Tetragonal TaMoCo5Ru from first principles

TaMoCo5Ru was modelled from TaNbCo5Ni (P4/mmm; itself made from NbCo3 by substitution) by replacing Nb by Mo, then replacing Ni by Ru.

Method
Our DFT code relaxed the cell in r2SCAN, with our DFT code's soft PAW datasets, plane waves to 500 eV, Gaussian smearing of 0.1 eV. That geometry also served for MGGAC (VASP). A copy was also relaxed with PBEsol (our DFT code) and the machine-learned potential MACE-MPA-0.

Computing times, on virtual CPUs of a shared AMD EPYC server
Method | k-points | One run
r2SCAN (our DFT code) | 11×11×6 | 86 s on 1 CPU
r2SCAN (VASP) | 11×11×6 | not given
PBEsol (our DFT code) | 11×11×6 | 56 s on 1 CPU
r2SCAN+rVV10 (our DFT code) | 11×11×6 | 67 s on 1 CPU
MGGAC (VASP) | 11×11×6 | not given
MACE-MPA-0 | n/a | under 1 s on 1 CPU
One run is the wall time to compute the 8-atom cell from scratch, at fixed geometry with those k-points, plus any analysis of its bands, orbitals and charges, which differs between methods.

The properties listed below are for a state with no moment on Co. MGGAC is a meta-GGA whose exchange comes from a model hole and depends on the kinetic energy density alone. The density of states is a broadened average over interpolated bands, and can be 20% or more from the value at the Fermi level itself. A review of the runs doubts the formation energy and density of states from r2SCAN (our DFT code), r2SCAN+rVV10 (our DFT code) and MGGAC (VASP), as a missing or small moment may come from starting with too little spin, or none.

Structure
Tetragonal, P4/mmm (No. 123), with a = 3.624 Å, c = 7.279 Å
Co 1c (1/2, 1/2, 0), 4i (0, 1/2, 0.235)
Ru 1d (1/2, 1/2, 1/2)
Mo 1a (0, 0, 0)
Ta 1b (0, 0, 1/2)

Stability
At 0 K, PBEsol finds no imaginary vibration at the zone centre. In r2SCAN it is unstable against its elements.

Properties
Formation energy (eV/atom): r2SCAN gives 0.026, PBEsol gives −0.152, MACE-MPA-0 gives −0.119
Volume per atom (Å³): r2SCAN gives 11.95, PBEsol gives 11.83, MACE-MPA-0 gives 12.40
Bulk modulus (GPa): PBEsol gives 287, MACE-MPA-0 gives 243
Density of states at E_F (states/eV per atom): r2SCAN gives 0.71, PBEsol gives 0.92, MGGAC gives 0.64
Shear modulus (GPa): PBEsol gives 160, MACE-MPA-0 gives 122
Debye temperature from elasticity (K): PBEsol gives 534, MACE-MPA-0 gives 471

It has no band gap in r2SCAN, and the states at the Fermi level are mainly Co d. The hybrid HSE06 in our DFT code has no result, as its electronic state failed the program's own checks. The hybrid HSEsol in our DFT code has no result, as its electronic state failed the program's own checks.